Relaxed structures from a DFT study of interstitial P in Sc2O3 (Ia-3)

They can include metastable forms and reference structures, such as a clean host or a free molecule. Learned potentials proposed many of the starting structures, and made any amorphous part.

A periodic cell (O48PSc32, charge -2, atomic moments summing to 0.8 μB), relaxed in r2SCAN:
81
Lattice="0 0 -9.8336 0 9.8336 0 9.8336 0 0" pbc="T T T"
Sc 0.021 0.022 -9.828
Sc 7.394 2.146 -9.818
Sc 2.45 2.834 -9.824
Sc 9.772 4.919 -9.822
Sc 7.302 7.089 -9.776
Sc 4.776 5.12 -9.632
O 1.205 6.234 -9.018
O 3.515 1.306 -8.929
O 6.294 3.635 -8.882
O 8.447 8.574 -8.888
P 4.472 8.268 -8.701
O 6.236 0.991 -8.487
O 8.929 1.419 -8.542
O 0.95 3.576 -8.537
O 1.318 8.891 -8.459
O 3.62 3.897 -8.389
O 8.559 5.845 -8.405
O 6.051 6.197 -8.383
O 3.58 6.572 -8.364
Sc 9.824 7.378 -7.753
Sc 4.946 2.441 -7.733
Sc 2.209 5.097 -7.474
Sc 7.684 0 -7.387
Sc 7.083 4.837 -7.352
Sc 2.862 9.81 -7.405
Sc 0.063 2.48 -7.026
Sc 4.928 7.132 -6.739
O 1.319 0.937 -6.332
O 8.606 3.945 -6.282
O 3.999 1.357 -6.22
O 5.9 3.456 -6.167
O 0.97 6.342 -6.225
O 8.914 8.443 -6.22
O 6.259 8.871 -6.241
O 3.597 5.64 -6.04
O 8.461 1.282 -5.864
O 1.423 3.637 -5.845
O 3.533 8.476 -5.811
O 6.402 6.093 -5.719
Sc 2.48 2.113 -4.952
Sc 0.031 9.822 -4.972
Sc 7.418 2.787 -4.897
Sc 0.044 4.908 -4.929
Sc 2.475 6.98 -4.853
Sc 7.413 7.727 -4.905
Sc 4.932 9.807 -4.917
Sc 4.962 4.838 -4.813
O 6.305 1.289 -4.024
O 1.384 8.534 -3.992
O 3.54 3.591 -3.946
O 8.472 6.205 -3.949
O 0.932 1.416 -3.667
O 5.88 8.428 -3.654
O 8.913 3.548 -3.618
O 4.045 6.296 -3.599
O 8.583 8.908 -3.561
O 3.629 0.954 -3.539
O 1.295 5.849 -3.505
O 6.24 3.937 -3.449
Sc 4.914 2.472 -2.801
Sc 9.82 7.372 -2.8
Sc 2.066 0.014 -2.502
Sc 7.109 0.038 -2.514
Sc 2.817 4.881 -2.452
Sc 7.704 4.953 -2.411
Sc 0.014 2.479 -2.119
Sc 4.931 7.41 -2.089
O 3.596 8.931 -1.571
O 8.6 0.962 -1.403
O 5.992 1.519 -1.371
O 1.271 3.981 -1.396
O 6.163 5.891 -1.297
O 8.839 6.344 -1.271
O 0.876 8.484 -1.323
O 3.969 3.527 -1.248
O 3.45 6.199 -1.083
O 6.436 8.635 -1.098
O 1.414 1.307 -0.953
O 8.426 3.641 -0.963
Sc 4.86 0.208 -0.272
Sc 2.404 7.65 -0.074

A periodic cell (O48PSc32, charge +5), relaxed in HSE06:
81
Lattice="0 0 -9.8336 0 9.8336 0 9.8336 0 0" pbc="T T T"
O 3.605 1.288 -8.906
O 6.25 3.645 -8.919
O 1.354 6.245 -8.895
O 8.458 8.497 -8.85
O 4.011 8.431 -8.561
O 6.323 1.01 -8.51
O 0.859 3.541 -8.547
O 3.572 3.966 -8.451
O 8.486 5.758 -8.487
O 5.825 6.294 -8.535
O 1.325 9 -8.3
O 9.454 0.965 -8.249
Sc 9.755 7.083 -7.792
Sc 4.907 2.538 -7.741
P 0.439 0 -7.377
Sc 3.177 0.001 -7.376
Sc 7.539 0 -7.376
Sc 2.115 4.917 -7.376
Sc 6.945 4.917 -7.376
Sc 9.755 2.752 -6.961
Sc 4.906 7.296 -7.011
O 1.325 0.836 -6.454
O 9.455 8.869 -6.503
O 8.486 4.076 -6.264
O 3.572 5.868 -6.301
O 4.01 1.403 -6.191
O 5.825 3.541 -6.217
O 0.858 6.295 -6.205
O 6.323 8.823 -6.241
O 8.459 1.338 -5.902
O 1.353 3.589 -5.857
O 6.25 6.189 -5.833
O 3.604 8.546 -5.846
Sc 4.917 0.024 -4.85
Sc 2.526 2.171 -4.863
Sc 7.321 2.835 -4.9
Sc 4.865 4.914 -4.91
Sc 2.433 7.059 -4.913
Sc 9.808 4.936 -4.845
Sc 7.164 7.61 -4.734
Sc 9.714 0.129 -4.615
O 6.305 1.287 -3.972
O 3.491 3.634 -3.974
O 8.415 6.212 -3.966
O 1.32 8.608 -3.972
O 0.968 1.457 -3.64
O 8.86 3.522 -3.619
O 3.936 6.309 -3.628
O 5.785 8.442 -3.584
O 8.462 8.87 -3.554
O 3.624 0.957 -3.531
O 6.166 3.984 -3.531
O 1.272 5.884 -3.527
Sc 4.883 2.502 -2.816
Sc 9.821 7.325 -2.817
Sc 2.153 0.001 -2.46
Sc 6.95 0.001 -2.458
Sc 2.776 4.916 -2.459
Sc 7.679 4.917 -2.459
Sc 9.821 2.509 -2.101
Sc 4.883 7.332 -2.102
O 8.463 0.964 -1.365
O 1.271 3.951 -1.391
O 6.166 5.851 -1.388
O 3.624 8.877 -1.388
O 5.785 1.393 -1.333
O 3.936 3.526 -1.29
O 8.86 6.312 -1.3
O 0.968 8.378 -1.279
O 8.415 3.622 -0.952
O 1.319 1.226 -0.947
O 3.49 6.2 -0.945
O 6.306 8.547 -0.945
Sc 9.715 9.704 -0.303
Sc 7.165 2.223 -0.183
Sc 9.807 4.899 -0.073
Sc 2.527 7.663 -0.056
Sc 4.917 9.81 -0.069
Sc 2.432 2.775 -0.005
Sc 4.866 4.92 -0.009
Sc 7.321 6.999 -0.019

A periodic cell (O48PSc32, charge +4, net moment 1 μB), relaxed in HSE06:
81
Lattice="0 0 -9.8336 0 9.8336 0 9.8336 0 0" pbc="T T T"
Sc 0.022 0.027 -9.782
Sc 7.369 2.126 -9.769
Sc 0.015 4.918 -9.821
Sc 4.93 4.938 -9.819
Sc 2.497 7.709 -9.796
O 3.584 1.348 -8.946
O 6.313 3.643 -8.876
O 1.389 6.205 -8.889
O 8.444 8.537 -8.928
O 4 8.477 -8.553
O 0.964 3.534 -8.524
O 8.52 5.81 -8.472
O 5.858 6.326 -8.522
O 6.215 0.942 -8.441
O 8.877 1.368 -8.4
O 3.633 4.009 -8.432
O 1.269 8.894 -8.203
Sc 9.764 7.267 -7.852
Sc 4.957 2.515 -7.736
Sc 2.963 0.104 -7.489
Sc 7.692 9.745 -7.458
Sc 7.028 4.92 -7.374
Sc 2.159 4.962 -7.386
Sc 0.083 2.532 -7.029
Sc 4.904 7.371 -7.047
O 1.405 0.997 -6.349
O 8.55 3.94 -6.27
O 3.663 5.868 -6.279
O 8.87 8.408 -6.294
O 6.155 8.908 -6.303
O 4.039 1.424 -6.219
O 5.871 3.563 -6.187
O 0.974 6.552 -6.158
O 6.333 6.233 -5.853
O 3.319 8.598 -5.863
O 1.413 3.713 -5.85
Sc 0.906 8.96 -5.799
O 8.638 1.214 -5.519
Sc 2.568 2.175 -5.011
Sc 7.335 7.728 -4.972
Sc 4.893 0.011 -4.897
Sc 4.949 4.936 -4.904
Sc 0.008 4.975 -4.912
Sc 7.298 2.945 -4.845
Sc 2.601 6.905 -4.818
P 9.004 0.864 -4.059
O 6.251 1.334 -3.992
O 3.551 3.652 -3.98
O 8.5 6.356 -3.933
O 1.46 8.464 -3.928
O 0.63 1.232 -3.707
O 8.653 9.238 -3.693
O 3.512 0.99 -3.555
O 8.937 3.617 -3.59
O 4.058 6.284 -3.575
O 5.928 8.488 -3.606
O 6.227 4.017 -3.504
O 1.33 5.829 -3.499
Sc 4.88 2.498 -2.798
Sc 0.121 7.3 -2.748
Sc 6.922 0.079 -2.353
Sc 2.847 4.911 -2.409
Sc 7.742 4.987 -2.426
Sc 2.14 9.785 -2.392
Sc 4.948 7.384 -2.084
Sc 9.789 2.569 -1.977
O 1.298 3.996 -1.361
O 6.225 5.881 -1.369
O 3.634 8.903 -1.39
O 8.534 0.931 -1.305
O 5.85 1.42 -1.282
O 3.986 3.555 -1.28
O 8.925 6.316 -1.272
O 0.96 8.455 -1.21
O 1.381 1.317 -0.983
O 8.447 3.641 -0.907
O 3.542 6.234 -0.914
O 6.305 8.569 -0.928
Sc 4.931 0.019 -0.006
Sc 2.484 2.839 -0.003
Sc 7.352 7.021 -0.013

A periodic cell (O48PSc32, charge +3), relaxed in HSE06:
81
Lattice="0 0 -9.8336 0 9.8336 0 9.8336 0 0" pbc="T T T"
Sc 0.03 0.016 -9.78
Sc 7.373 2.116 -9.755
Sc 0.02 4.92 -9.817
Sc 4.934 4.934 -9.822
Sc 7.37 7.029 -9.832
Sc 2.497 7.715 -9.815
O 3.562 1.317 -8.931
O 6.312 3.638 -8.867
O 1.415 6.195 -8.903
O 8.454 8.537 -8.911
O 4.014 8.452 -8.562
O 0.958 3.527 -8.528
O 8.55 5.825 -8.451
O 5.878 6.315 -8.525
O 6.212 0.935 -8.437
O 8.875 1.368 -8.385
O 3.635 3.989 -8.443
O 1.303 8.887 -8.346
Sc 0.004 7.296 -7.815
Sc 4.941 2.498 -7.727
Sc 2.924 0.03 -7.461
Sc 7.695 9.745 -7.453
Sc 2.152 4.943 -7.386
Sc 7.039 4.914 -7.37
Sc 0.07 2.527 -7.024
Sc 4.924 7.371 -7.041
O 1.409 0.996 -6.391
O 8.544 3.92 -6.261
O 3.672 5.853 -6.304
O 8.871 8.369 -6.3
O 6.187 8.909 -6.302
O 4.02 1.413 -6.22
O 5.877 3.55 -6.178
O 0.979 6.414 -6.192
O 3.456 8.564 -5.868
O 1.411 3.68 -5.849
O 6.34 6.229 -5.846
O 8.689 1.15 -5.541
Sc 0.571 9.296 -5.459
Sc 2.56 2.171 -5.009
Sc 7.34 7.733 -4.96
Sc 4.891 0.005 -4.908
Sc 4.946 4.939 -4.91
Sc 0.019 4.978 -4.92
Sc 2.573 6.942 -4.892
Sc 7.313 2.927 -4.811
P 8.908 0.966 -3.96
O 6.175 1.346 -4.016
O 3.547 3.654 -3.988
O 8.5 6.372 -3.931
O 1.501 8.457 -3.927
O 0.658 1.181 -3.783
O 8.726 9.218 -3.746
O 3.499 0.991 -3.554
O 8.961 3.696 -3.578
O 4.043 6.305 -3.604
O 5.951 8.497 -3.6
O 6.231 4.018 -3.497
O 1.331 5.845 -3.51
Sc 4.867 2.494 -2.807
Sc 0.122 7.304 -2.751
Sc 6.942 0.113 -2.367
Sc 2.838 4.924 -2.426
Sc 7.751 5.001 -2.43
Sc 2.136 9.798 -2.397
Sc 4.954 7.388 -2.096
Sc 9.753 2.555 -1.996
O 1.289 3.99 -1.373
O 6.229 5.889 -1.369
O 3.638 8.91 -1.396
O 5.85 1.427 -1.287
O 3.978 3.554 -1.285
O 8.933 6.32 -1.269
O 8.521 0.907 -1.228
O 0.959 8.457 -1.243
O 1.371 1.322 -1.005
O 8.44 3.636 -0.905
O 3.554 6.231 -0.934
O 6.318 8.578 -0.933
Sc 4.928 0.013 -0.003
Sc 2.479 2.826 -0.009

A periodic cell (O48PSc32, charge +2, net moment 1 μB), relaxed in HSE06:
81
Lattice="0 0 -9.8336 0 9.8336 0 9.8336 0 0" pbc="T T T"
Sc 4.948 0.029 -9.82
Sc 7.345 2.183 -9.806
Sc 2.525 2.908 -9.756
Sc 4.909 4.914 -9.816
Sc 0.021 4.962 -9.82
Sc 7.278 6.924 -9.733
P 0.843 0.606 -9.291
O 3.564 1.331 -8.878
O 6.272 3.656 -8.881
O 1.378 6.322 -8.866
O 8.42 8.511 -8.832
O 1.424 9.085 -8.629
O 0.947 3.635 -8.534
O 5.824 6.276 -8.495
O 3.996 8.452 -8.539
O 6.143 0.921 -8.435
O 3.625 4.011 -8.424
O 8.542 5.853 -8.407
O 8.554 1.705 -8.329
Sc 4.941 2.48 -7.71
Sc 9.776 7.345 -7.686
Sc 2.111 4.96 -7.35
Sc 2.928 0.061 -7.299
Sc 7.719 0.091 -7.344
Sc 7.028 4.885 -7.328
Sc 0.007 2.473 -7.024
Sc 4.941 7.392 -7.001
O 1.325 0.901 -6.252
O 8.559 3.993 -6.264
O 3.652 5.871 -6.292
O 6.232 8.912 -6.287
O 3.993 1.419 -6.188
O 5.878 3.54 -6.187
O 0.944 6.323 -6.201
O 8.916 8.469 -6.154
O 1.417 3.63 -5.854
O 3.563 8.556 -5.85
O 6.336 6.229 -5.831
O 8.49 1.294 -5.735
Sc 0.021 0.023 -4.873
Sc 4.933 0.02 -4.933
Sc 2.465 2.122 -4.886
Sc 7.4 2.838 -4.904
Sc 0.028 4.887 -4.936
Sc 4.943 4.927 -4.907
Sc 2.515 7.007 -4.937
Sc 7.388 7.732 -4.905
O 6.264 1.35 -4.018
O 3.55 3.635 -3.966
O 8.483 6.204 -3.985
O 1.43 8.512 -4.014
O 8.914 3.545 -3.596
O 1.35 5.797 -3.563
O 4.017 6.316 -3.612
O 5.875 8.481 -3.633
O 3.646 0.937 -3.533
O 0.986 1.375 -3.523
O 6.232 4.012 -3.502
O 8.601 8.893 -3.297
Sc 0.099 7.265 -2.936
Sc 4.906 2.495 -2.809
Sc 6.907 0.113 -2.557
Sc 2.841 4.9 -2.459
Sc 7.721 4.961 -2.459
Sc 2.19 9.75 -2.537
Sc 9.797 2.519 -2.123
Sc 4.976 7.361 -2.136
O 8.484 1.027 -1.436
O 1.307 3.933 -1.367
O 1.005 8.366 -1.383
O 3.716 8.86 -1.414
O 5.813 1.399 -1.31
O 3.983 3.546 -1.268
O 6.212 5.866 -1.349
O 8.891 6.522 -1.246
O 3.549 6.199 -0.953
O 8.453 3.724 -0.939
O 6.548 8.595 -0.944
Sc 8.986 9.009 -0.858
O 1.561 1.131 -0.814
Sc 2.552 7.697 -0.056

A periodic cell (O48PSc32, charge +1), relaxed in HSE06:
81
Lattice="0 0 -9.8336 0 9.8336 0 9.8336 0 0" pbc="T T T"
Sc 4.961 0.022 -9.823
Sc 7.346 2.186 -9.817
Sc 4.891 4.903 -9.814
Sc 0.02 4.968 -9.818
Sc 2.476 2.845 -9.727
Sc 7.284 6.928 -9.748
P 0.814 0.621 -9.25
O 3.627 1.324 -8.894
O 6.275 3.658 -8.885
O 1.39 6.303 -8.872
O 8.38 8.499 -8.812
O 0.935 3.67 -8.522
O 5.823 6.277 -8.502
O 4.004 8.458 -8.546
O 1.393 8.996 -8.547
O 6.169 0.919 -8.44
O 3.622 3.992 -8.413
O 8.547 5.861 -8.412
O 8.567 1.704 -8.347
Sc 4.949 2.473 -7.715
Sc 9.808 7.377 -7.698
Sc 2.877 0.089 -7.355
Sc 2.114 4.963 -7.356
Sc 7.723 0.088 -7.345
Sc 7.04 4.892 -7.333
Sc 0.054 2.442 -7.058
Sc 4.934 7.402 -7.007
O 8.565 3.991 -6.271
O 3.654 5.877 -6.291
O 6.231 8.916 -6.29
O 1.327 0.904 -6.206
O 3.986 1.428 -6.197
O 5.885 3.544 -6.189
O 0.948 6.327 -6.202
O 8.919 8.47 -6.157
O 1.426 3.631 -5.857
O 3.55 8.564 -5.866
O 6.336 6.231 -5.836
O 8.491 1.292 -5.748
Sc 0.021 0.024 -4.867
Sc 4.917 0.022 -4.947
Sc 2.465 2.119 -4.885
Sc 7.411 2.835 -4.91
Sc 0.029 4.886 -4.943
Sc 4.944 4.929 -4.907
Sc 2.51 7.02 -4.934
Sc 7.391 7.736 -4.911
O 6.267 1.343 -4.023
O 3.552 3.639 -3.962
O 8.478 6.202 -3.987
O 1.427 8.517 -4.004
O 8.922 3.544 -3.598
O 1.343 5.802 -3.557
O 4.012 6.315 -3.611
O 5.867 8.472 -3.642
O 3.647 0.939 -3.535
O 0.982 1.382 -3.528
O 6.235 4.008 -3.505
O 8.593 8.893 -3.338
Sc 0.085 7.276 -2.922
Sc 4.906 2.492 -2.805
Sc 6.914 0.094 -2.558
Sc 7.728 4.954 -2.458
Sc 2.185 9.769 -2.51
Sc 2.835 4.897 -2.445
Sc 9.814 2.509 -2.113
Sc 4.968 7.363 -2.129
O 8.465 1.047 -1.469
O 1.303 3.938 -1.358
O 6.207 5.856 -1.356
O 1.018 8.353 -1.38
O 3.712 8.862 -1.412
O 5.818 1.397 -1.315
O 3.974 3.536 -1.265
O 8.892 6.484 -1.253
O 1.578 1.157 -0.854
O 8.453 3.718 -0.938
O 3.545 6.201 -0.946
O 6.507 8.585 -0.95
Sc 9.058 9.096 -0.773
Sc 2.537 7.71 -0.039

A periodic cell (O48PSc32, net moment 1 μB), relaxed in HSE06:
81
Lattice="0 0 -9.8336 0 9.8336 0 9.8336 0 0" pbc="T T T"
Sc 4.891 0 -9.804
Sc 2.449 2.785 -9.82
Sc 4.892 4.911 -9.802
O 8.389 8.607 -8.989
O 3.512 1.274 -8.883
O 6.282 3.616 -8.885
O 1.398 6.2 -8.933
O 1.316 9.057 -8.703
O 8.868 1.414 -8.566
O 0.933 3.527 -8.541
O 8.496 5.845 -8.544
O 5.838 6.291 -8.53
O 3.953 8.419 -8.519
O 6.196 0.931 -8.428
O 3.597 3.97 -8.415
Sc 0.014 7.466 -8.162
Sc 4.883 2.43 -7.718
Sc 7.711 0.019 -7.411
Sc 2.108 4.899 -7.393
Sc 7.04 4.92 -7.375
Sc 2.72 9.695 -7.314
Sc 9.818 2.462 -7.034
Sc 4.922 7.368 -7.001
O 1.427 7.809 -6.545
O 1.272 0.965 -6.304
O 8.523 3.936 -6.286
O 3.558 5.857 -6.274
O 6.284 8.874 -6.299
O 3.952 1.363 -6.213
O 5.836 3.51 -6.207
O 8.934 8.375 -6.228
O 8.438 1.25 -5.866
O 1.374 3.665 -5.862
O 6.272 6.185 -5.853
P 0.186 6.992 -5.88
O 3.708 8.543 -5.771
Sc 0.036 0.046 -4.88
Sc 4.959 0.03 -4.929
Sc 2.473 2.118 -4.933
Sc 7.343 2.79 -4.921
Sc 4.891 4.891 -4.915
Sc 7.308 7.675 -4.852
Sc 9.789 4.834 -4.808
Sc 2.544 7.105 -4.829
O 3.512 3.617 -3.965
O 6.322 1.29 -3.948
O 1.458 8.616 -3.904
O 8.281 6.136 -3.844
O 0.942 1.424 -3.647
O 8.843 3.48 -3.607
O 4.024 6.281 -3.595
O 5.856 8.443 -3.612
O 8.539 8.881 -3.569
O 3.639 0.956 -3.535
O 6.172 3.948 -3.522
O 1.308 5.821 -3.442
Sc 9.83 7.348 -2.853
Sc 4.903 2.449 -2.79
Sc 2.129 0.029 -2.459
Sc 7.012 9.828 -2.456
Sc 2.818 4.904 -2.436
Sc 7.658 4.882 -2.415
Sc 9.828 2.474 -2.115
Sc 4.917 7.368 -2.093
O 8.515 0.979 -1.446
O 1.286 3.96 -1.382
O 6.174 5.837 -1.361
O 3.627 8.901 -1.392
O 5.837 1.374 -1.272
O 3.97 3.512 -1.26
O 8.887 6.308 -1.283
O 0.907 8.439 -1.338
O 1.377 1.321 -0.984
O 8.437 3.61 -0.923
O 3.532 6.21 -0.934
O 6.277 8.534 -0.945
Sc 9.817 0.067 -0.109
Sc 2.476 7.763 -0.068
Sc 7.346 2.115 0
Sc 9.81 4.886 -0.033
Sc 7.326 6.998 -0.034

A periodic cell (O48PSc32, charge -1), relaxed in HSE06:
81
Lattice="0 0 -9.8336 0 9.8336 0 9.8336 0 0" pbc="T T T"
Sc 2.443 2.802 -9.812
Sc 4.892 4.923 -9.792
O 8.361 8.644 -9.031
O 3.499 1.278 -8.888
O 6.292 3.635 -8.886
O 1.379 6.266 -8.927
O 1.307 9.079 -8.675
O 8.856 1.447 -8.57
O 6.155 0.966 -8.471
O 0.932 3.551 -8.526
O 8.481 5.878 -8.525
O 5.833 6.303 -8.531
O 3.947 8.427 -8.529
O 3.609 3.97 -8.429
Sc 9.786 7.585 -8.052
Sc 4.879 2.442 -7.725
Sc 7.673 0.066 -7.391
Sc 2.087 4.904 -7.363
Sc 7.054 4.931 -7.369
Sc 2.751 9.725 -7.335
Sc 9.812 2.471 -7.008
Sc 4.921 7.379 -7.005
O 1.27 7.997 -6.356
O 1.295 0.974 -6.343
O 3.599 5.865 -6.281
O 8.716 8.542 -6.348
O 6.189 8.905 -6.333
O 3.961 1.365 -6.216
O 5.848 3.508 -6.209
O 8.539 3.977 -6.242
P 0.516 6.55 -6.063
O 8.454 1.302 -5.871
O 6.294 6.188 -5.865
O 1.375 3.618 -5.829
O 3.676 8.543 -5.77
Sc 0.097 9.672 -5.068
Sc 7.423 7.678 -4.965
Sc 4.961 0.003 -4.932
Sc 2.458 2.089 -4.92
Sc 7.354 2.781 -4.924
Sc 4.909 4.892 -4.918
Sc 2.568 7.09 -4.817
Sc 9.82 4.755 -4.673
O 6.319 1.282 -3.963
O 3.513 3.612 -3.967
O 1.451 8.536 -3.853
O 8.321 6.125 -3.822
O 0.939 1.375 -3.664
O 8.808 3.44 -3.555
O 4.036 6.268 -3.589
O 5.892 8.426 -3.64
O 8.576 8.855 -3.609
O 3.635 0.94 -3.529
O 6.169 3.951 -3.518
O 1.303 5.805 -3.374
Sc 4.901 2.439 -2.804
Sc 9.822 7.342 -2.813
Sc 2.096 0.021 -2.471
Sc 7.037 9.808 -2.5
Sc 2.834 4.896 -2.418
Sc 7.652 4.89 -2.398
Sc 0.004 2.44 -2.11
Sc 4.928 7.382 -2.106
O 8.515 0.974 -1.452
O 1.29 3.956 -1.367
O 6.171 5.847 -1.357
O 3.615 8.897 -1.404
O 5.841 1.371 -1.301
O 3.979 3.509 -1.261
O 8.873 6.313 -1.263
O 0.884 8.455 -1.312
O 1.38 1.321 -0.975
O 6.271 8.543 -0.968
O 8.448 3.621 -0.905
O 3.532 6.213 -0.93
Sc 9.805 0.081 -0.093
Sc 2.448 7.764 -0.054
Sc 4.885 0.01 -0.001
Sc 7.341 2.125 -0.013
Sc 9.815 4.929 -0.002
Sc 7.328 7.018 -0.021

A periodic cell (O48PSc32, charge -2, net moment 1 μB), relaxed in HSE06:
81
Lattice="0 0 -9.8336 0 9.8336 0 9.8336 0 0" pbc="T T T"
Sc 4.872 0.013 -9.823
Sc 2.438 2.808 -9.804
Sc 4.89 4.927 -9.782
Sc 9.814 4.944 -9.831
O 8.365 8.646 -9.028
O 3.503 1.291 -8.913
O 6.285 3.632 -8.885
O 1.379 6.277 -8.937
O 1.318 9.1 -8.716
O 8.85 1.449 -8.58
O 6.148 0.971 -8.472
O 0.921 3.561 -8.527
O 8.485 5.876 -8.517
O 5.837 6.303 -8.529
O 3.943 8.418 -8.521
O 3.597 3.977 -8.427
Sc 9.827 7.622 -8.001
Sc 4.855 2.436 -7.726
Sc 7.669 0.073 -7.396
Sc 7.063 4.92 -7.36
Sc 2.057 4.932 -7.346
Sc 2.697 9.647 -7.276
Sc 9.803 2.471 -7.013
Sc 4.926 7.373 -6.997
O 1.336 8.182 -6.384
O 8.698 8.564 -6.361
O 1.295 1.016 -6.35
O 8.506 3.915 -6.263
O 3.597 5.859 -6.289
O 6.192 8.902 -6.341
O 3.962 1.338 -6.217
O 5.82 3.506 -6.208
P 0.446 6.479 -6.048
O 8.454 1.287 -5.876
O 6.3 6.182 -5.863
O 1.396 3.604 -5.822
O 3.717 8.515 -5.739
Sc 0.139 9.626 -5.118
Sc 7.451 7.667 -4.972
Sc 2.467 2.082 -4.925
Sc 7.357 2.773 -4.933
Sc 4.896 4.899 -4.918
Sc 2.508 7.11 -4.852
Sc 4.974 9.828 -4.934
Sc 0.056 4.708 -4.649
O 6.319 1.276 -3.958
O 3.51 3.609 -3.963
O 8.32 6.12 -3.813
O 1.464 8.552 -3.834
O 0.956 1.391 -3.662
O 4.032 6.27 -3.591
O 5.91 8.417 -3.639
O 8.586 8.853 -3.62
O 3.645 0.938 -3.524
O 8.765 3.406 -3.546
O 6.154 3.955 -3.517
O 1.322 5.817 -3.349
Sc 4.904 2.44 -2.803
Sc 9.824 7.338 -2.829
Sc 2.097 0.033 -2.469
Sc 7.042 9.801 -2.506
Sc 2.848 4.906 -2.417
Sc 7.647 4.886 -2.406
Sc 9.832 2.442 -2.112
Sc 4.931 7.379 -2.112
O 8.509 0.975 -1.457
O 1.288 3.961 -1.373
O 6.173 5.846 -1.353
O 3.617 8.899 -1.404
O 5.841 1.371 -1.301
O 3.983 3.511 -1.258
O 8.873 6.316 -1.263
O 0.879 8.457 -1.323
O 1.371 1.327 -0.975
O 6.274 8.543 -0.966
O 8.445 3.625 -0.898
O 3.539 6.217 -0.926
Sc 9.796 0.073 -0.105
Sc 2.442 7.77 -0.062
Sc 7.335 2.127 -0.014
Sc 7.342 7.019 -0.012

A periodic cell (O48PSc32, charge -3), relaxed in HSE06:
81
Lattice="0 0 -9.8336 0 9.8336 0 9.8336 0 0" pbc="T T T"
Sc 9.729 4.918 -9.829
Sc 4.825 4.999 -9.779
Sc 7.216 7.146 -9.638
Sc 5.109 9.673 -9.632
O 8.632 8.521 -9.062
O 1.233 6.193 -8.99
O 3.524 1.276 -8.862
O 6.241 3.63 -8.93
O 8.829 1.43 -8.554
P 3.687 7.9 -8.61
O 0.908 3.53 -8.549
O 3.563 3.981 -8.453
O 6.199 1.124 -8.376
O 8.496 5.873 -8.418
O 5.851 6.06 -8.411
O 6.338 8.472 -8.361
O 1.156 9.068 -8.427
Sc 0.017 7.447 -7.791
Sc 4.864 2.485 -7.721
Sc 7.63 9.731 -7.483
Sc 2.753 0.01 -7.383
Sc 7.019 4.854 -7.377
Sc 2.113 5.017 -7.413
Sc 9.801 2.464 -7.029
Sc 5.238 7.478 -6.94
O 1.257 0.988 -6.296
O 8.556 3.975 -6.288
O 8.874 8.45 -6.251
O 3.937 1.428 -6.183
O 5.87 3.512 -6.187
O 3.606 5.75 -6.21
O 0.952 6.345 -6.248
O 6.302 9.087 -6.013
O 1.381 3.67 -5.873
O 8.437 1.334 -5.832
O 6.389 6.198 -5.778
O 3.601 8.574 -5.753
Sc 9.793 0.032 -4.971
Sc 9.83 4.952 -4.95
Sc 2.518 7.036 -4.955
Sc 2.442 2.146 -4.939
Sc 7.376 2.816 -4.892
Sc 4.92 4.929 -4.912
Sc 7.38 7.791 -4.853
Sc 4.88 0.042 -4.846
O 1.346 8.56 -4.058
O 3.544 3.616 -3.993
O 8.442 6.236 -3.976
O 6.288 1.345 -3.915
O 0.894 1.439 -3.666
O 3.99 6.29 -3.653
O 8.884 3.591 -3.625
O 1.285 5.882 -3.562
O 5.827 8.449 -3.594
O 8.52 8.938 -3.553
O 3.584 1.025 -3.505
O 6.2 3.995 -3.478
Sc 9.782 7.395 -2.875
Sc 4.909 2.47 -2.755
Sc 2.059 0.035 -2.522
Sc 2.758 4.847 -2.529
Sc 7 0.033 -2.445
Sc 7.693 4.984 -2.414
Sc 9.798 2.493 -2.131
Sc 4.861 7.386 -2.116
O 3.488 8.784 -1.621
O 8.51 1.019 -1.423
O 1.238 3.979 -1.406
O 0.755 8.595 -1.44
O 3.928 3.5 -1.282
O 6.159 5.888 -1.305
O 8.923 6.299 -1.332
O 5.835 1.364 -1.25
O 3.391 6.089 -1.114
O 6.311 8.549 -1.079
O 1.391 1.342 -0.993
O 8.375 3.652 -0.96
Sc 2.161 7.534 -0.414
Sc 9.83 0.084 -0.006
Sc 7.31 2.149 -0.004
Sc 2.441 2.798 -0.001
